Relaxed structures: Ti4FeCo3

The Fe and Co atoms of Ti4FeCo3 were arranged in different patterns on the sites that they share. All patterns used one cell of 16 atoms with 8 of these sites, and the atoms and the lattice relaxed.

Ti4FeCo3 (P4/mmm), spin-polarized, relaxed in PBEsol (VASP):
{"group": "P4/mmm", "cell": {"a": 2.922, "c": 11.773}, "sites": [["Co", "1d", 0.5, 0.5, 0.5], ["Co", "2h", 0.5, 0.5, 0.2486], ["Fe", "1c", 0.5, 0.5, 0], ["Ti", "2g", 0, 0, 0.1232], ["Ti", "2g", 0, 0, 0.3742]]}

Ti4FeCo3 (I4/mmm), I4/mmm order with 42% unlike pairs, spin-polarized, relaxed in PBEsol (VASP):
{"group": "I4/mmm", "cell": {"a": 4.148, "c": 23.404}, "sites": [["Co", "4e", 0, 0, 0.0624], ["Co", "4e", 0, 0, 0.1876], ["Co", "4e", 0, 0, 0.3125], ["Fe", "4e", 0, 0, 0.4373], ["Ti", "4c", 0, 0.5, 0], ["Ti", "4d", 0, 0.5, 0.25], ["Ti", "8g", 0, 0.5, 0.1245]]}
